Relaxed structures: LaRhAu2

In LaRhAu2, every Rh atom was replaced by Cu, Ag or Pt. Each began in the structure of LaRhAu2, and the atoms and the lattice relaxed within its symmetry.

LaRhAu2 (I4/mmm), relaxed in PBEsol (our DFT code):
{"group": "I4/mmm", "cell": {"a": 4.002, "c": 9.536}, "sites": [["Au", "4d", 0, 0.5, 0.25], ["La", "2a", 0, 0, 0], ["Rh", "2b", 0, 0, 0.5]]}

LaRhAu2 (I4/mmm), relaxed in LDA (GPAW):
{"group": "I4/mmm", "cell": {"a": 3.99, "c": 9.472}, "sites": [["Au", "4d", 0, 0.5, 0.25], ["La", "2a", 0, 0, 0], ["Rh", "2b", 0, 0, 0.5]]}

LaRhAu2 (I4/mmm), relaxed in r2SCAN+SOC (our DFT code):
{"group": "I4/mmm", "cell": {"a": 4.029, "c": 9.705}, "sites": [["Au", "4d", 0, 0.5, 0.25], ["La", "2a", 0, 0, 0], ["Rh", "2b", 0, 0, 0.5]]}

LaRhAu2 (I4/mmm), relaxed in mBEEF (VASP):
{"group": "I4/mmm", "cell": {"a": 3.995, "c": 9.681}, "sites": [["Au", "4d", 0, 0.5, 0.25], ["La", "2a", 0, 0, 0], ["Rh", "2b", 0, 0, 0.5]]}

LaRhAu2 (I4/mmm), relaxed in HSE06 (our DFT code):
{"group": "I4/mmm", "cell": {"a": 4.022, "c": 9.741}, "sites": [["Au", "4d", 0, 0.5, 0.25], ["La", "2a", 0, 0, 0], ["Rh", "2b", 0, 0, 0.5]]}

LaRhAu2 (I4/mmm), relaxed in vdW-DF-C09 (SIESTA):
{"group": "I4/mmm", "cell": {"a": 4.031, "c": 9.401}, "sites": [["Au", "4d", 0, 0.5, 0.25], ["La", "2a", 0, 0, 0], ["Rh", "2b", 0, 0, 0.5]]}

LaCuAu2 (started in I4/mmm), unstable to distortion according to a learned potential, relaxed in PBEsol (our DFT code):
{"group": "Fm-3m", "cell": {"a": 6.911}, "sites": [["Au", "8c", 0.25, 0.25, 0.25], ["Cu", "4b", 0, 0, 0.5], ["La", "4a", 0, 0, 0]]}

LaCuAu2 (I4/mmm), unstable to distortion according to a learned potential, relaxed in LDA (GPAW):
{"group": "I4/mmm", "cell": {"a": 4.851, "c": 6.857}, "sites": [["Au", "4d", 0, 0.5, 0.25], ["Cu", "2b", 0, 0, 0.5], ["La", "2a", 0, 0, 0]]}

LaCuAu2 (I4/mmm), unstable to distortion according to a learned potential, relaxed in r2SCAN+SOC (our DFT code):
{"group": "I4/mmm", "cell": {"a": 4.945, "c": 6.993}, "sites": [["Au", "4d", 0, 0.5, 0.25], ["Cu", "2b", 0, 0, 0.5], ["La", "2a", 0, 0, 0]]}

LaCuAu2 (started in I4/mmm), unstable to distortion according to a learned potential, relaxed in mBEEF (VASP):
{"group": "Fm-3m", "cell": {"a": 6.97}, "sites": [["Au", "8c", 0.25, 0.25, 0.25], ["Cu", "4b", 0, 0, 0.5], ["La", "4a", 0, 0, 0]]}

LaCuAu2 (I4/mmm), unstable to distortion according to a learned potential, relaxed in HSE06 (our DFT code):
{"group": "I4/mmm", "cell": {"a": 4.975, "c": 7.061}, "sites": [["Au", "4d", 0, 0.5, 0.25], ["Cu", "2b", 0, 0, 0.5], ["La", "2a", 0, 0, 0]]}

LaCuAu2 (I4/mmm), unstable to distortion according to a learned potential, relaxed in vdW-DF-C09 (SIESTA):
{"group": "I4/mmm", "cell": {"a": 4.84, "c": 6.855}, "sites": [["Au", "4d", 0, 0.5, 0.25], ["Cu", "2b", 0, 0, 0.5], ["La", "2a", 0, 0, 0]]}

LaAgAu2 (I4/mmm), unstable to distortion according to a learned potential, relaxed in r2SCAN (our DFT code):
{"group": "I4/mmm", "cell": {"a": 5.04, "c": 7.127}, "sites": [["Ag", "2b", 0, 0, 0.5], ["Au", "4d", 0, 0.5, 0.25], ["La", "2a", 0, 0, 0]]}

LaAgAu2 (started in I4/mmm), unstable to distortion according to a learned potential, relaxed in PBEsol (our DFT code):
{"group": "Fm-3m", "cell": {"a": 7.021}, "sites": [["Ag", "4b", 0, 0, 0.5], ["Au", "8c", 0.25, 0.25, 0.25], ["La", "4a", 0, 0, 0]]}

LaAgAu2 (I4/mmm), unstable to distortion according to a learned potential, relaxed in LDA (GPAW):
{"group": "I4/mmm", "cell": {"a": 4.924, "c": 6.963}, "sites": [["Ag", "2b", 0, 0, 0.5], ["Au", "4d", 0, 0.5, 0.25], ["La", "2a", 0, 0, 0]]}

LaAgAu2 (started in I4/mmm), unstable to distortion according to a learned potential, relaxed in r2SCAN+SOC (our DFT code):
{"group": "Fm-3m", "cell": {"a": 7.113}, "sites": [["Ag", "4b", 0, 0, 0.5], ["Au", "8c", 0.25, 0.25, 0.25], ["La", "4a", 0, 0, 0]]}

LaAgAu2 (I4/mmm), unstable to distortion according to a learned potential, relaxed in mBEEF (VASP):
{"group": "I4/mmm", "cell": {"a": 5.021, "c": 7.096}, "sites": [["Ag", "2b", 0, 0, 0.5], ["Au", "4d", 0, 0.5, 0.25], ["La", "2a", 0, 0, 0]]}

LaAgAu2 (I4/mmm), unstable to distortion according to a learned potential, relaxed in HSE06 (our DFT code):
{"group": "I4/mmm", "cell": {"a": 5.058, "c": 7.146}, "sites": [["Ag", "2b", 0, 0, 0.5], ["Au", "4d", 0, 0.5, 0.25], ["La", "2a", 0, 0, 0]]}

LaAgAu2 (I4/mmm), unstable to distortion according to a learned potential, relaxed in vdW-DF-C09 (SIESTA):
{"group": "I4/mmm", "cell": {"a": 4.92, "c": 6.972}, "sites": [["Ag", "2b", 0, 0, 0.5], ["Au", "4d", 0, 0.5, 0.25], ["La", "2a", 0, 0, 0]]}

LaPtAu2 (I4/mmm), unstable to distortion according to a learned potential, relaxed in PBEsol (our DFT code):
{"group": "I4/mmm", "cell": {"a": 4.176, "c": 9.15}, "sites": [["Au", "4d", 0, 0.5, 0.25], ["La", "2a", 0, 0, 0], ["Pt", "2b", 0, 0, 0.5]]}

LaPtAu2 (I4/mmm), unstable to distortion according to a learned potential, relaxed in LDA (GPAW):
{"group": "I4/mmm", "cell": {"a": 4.15, "c": 9.099}, "sites": [["Au", "4d", 0, 0.5, 0.25], ["La", "2a", 0, 0, 0], ["Pt", "2b", 0, 0, 0.5]]}

LaPtAu2 (I4/mmm), unstable to distortion according to a learned potential, relaxed in r2SCAN+SOC (our DFT code):
{"group": "I4/mmm", "cell": {"a": 4.234, "c": 9.207}, "sites": [["Au", "4d", 0, 0.5, 0.25], ["La", "2a", 0, 0, 0], ["Pt", "2b", 0, 0, 0.5]]}

LaPtAu2 (I4/mmm), unstable to distortion according to a learned potential, relaxed in mBEEF (VASP):
{"group": "I4/mmm", "cell": {"a": 4.173, "c": 9.251}, "sites": [["Au", "4d", 0, 0.5, 0.25], ["La", "2a", 0, 0, 0], ["Pt", "2b", 0, 0, 0.5]]}

LaPtAu2 (I4/mmm), unstable to distortion according to a learned potential, relaxed in HSE06 (our DFT code):
{"group": "I4/mmm", "cell": {"a": 4.182, "c": 9.417}, "sites": [["Au", "4d", 0, 0.5, 0.25], ["La", "2a", 0, 0, 0], ["Pt", "2b", 0, 0, 0.5]]}

LaPtAu2 (I4/mmm), unstable to distortion according to a learned potential, relaxed in vdW-DF-C09 (SIESTA):
{"group": "I4/mmm", "cell": {"a": 4.191, "c": 9.061}, "sites": [["Au", "4d", 0, 0.5, 0.25], ["La", "2a", 0, 0, 0], ["Pt", "2b", 0, 0, 0.5]]}

LaAgAu2 (I4/mmm), held on the lattice of LaRhAu2, relaxed in r2SCAN (our DFT code):
{"group": "I4/mmm", "cell": {"a": 4.032, "c": 9.737}, "sites": [["Ag", "2b", 0, 0, 0.5], ["Au", "4d", 0, 0.5, 0.25], ["La", "2a", 0, 0, 0]]}

LaAgAu2 (I4/mmm), held on the lattice of LaRhAu2, relaxed in PBEsol (our DFT code):
{"group": "I4/mmm", "cell": {"a": 4.002, "c": 9.536}, "sites": [["Ag", "2b", 0, 0, 0.5], ["Au", "4d", 0, 0.5, 0.25], ["La", "2a", 0, 0, 0]]}

LaAgAu2 (I4/mmm), held on the lattice of LaRhAu2, relaxed in LDA (GPAW):
{"group": "I4/mmm", "cell": {"a": 3.99, "c": 9.472}, "sites": [["Ag", "2b", 0, 0, 0.5], ["Au", "4d", 0, 0.5, 0.25], ["La", "2a", 0, 0, 0]]}

LaAgAu2 (I4/mmm), held on the lattice of LaRhAu2, relaxed in r2SCAN+SOC (our DFT code):
{"group": "I4/mmm", "cell": {"a": 4.029, "c": 9.706}, "sites": [["Ag", "2b", 0, 0, 0.5], ["Au", "4d", 0, 0.5, 0.25], ["La", "2a", 0, 0, 0]]}

LaAgAu2 (I4/mmm), held on the lattice of LaRhAu2, relaxed in mBEEF (VASP):
{"group": "I4/mmm", "cell": {"a": 3.995, "c": 9.681}, "sites": [["Ag", "2b", 0, 0, 0.5], ["Au", "4d", 0, 0.5, 0.25], ["La", "2a", 0, 0, 0]]}

LaAgAu2 (I4/mmm), held on the lattice of LaRhAu2, relaxed in HSE06 (our DFT code):
{"group": "I4/mmm", "cell": {"a": 4.022, "c": 9.741}, "sites": [["Ag", "2b", 0, 0, 0.5], ["Au", "4d", 0, 0.5, 0.25], ["La", "2a", 0, 0, 0]]}

LaAgAu2 (I4/mmm), held on the lattice of LaRhAu2, relaxed in vdW-DF-C09 (SIESTA):
{"group": "I4/mmm", "cell": {"a": 4.031, "c": 9.4}, "sites": [["Ag", "2b", 0, 0, 0.5], ["Au", "4d", 0, 0.5, 0.25], ["La", "2a", 0, 0, 0]]}
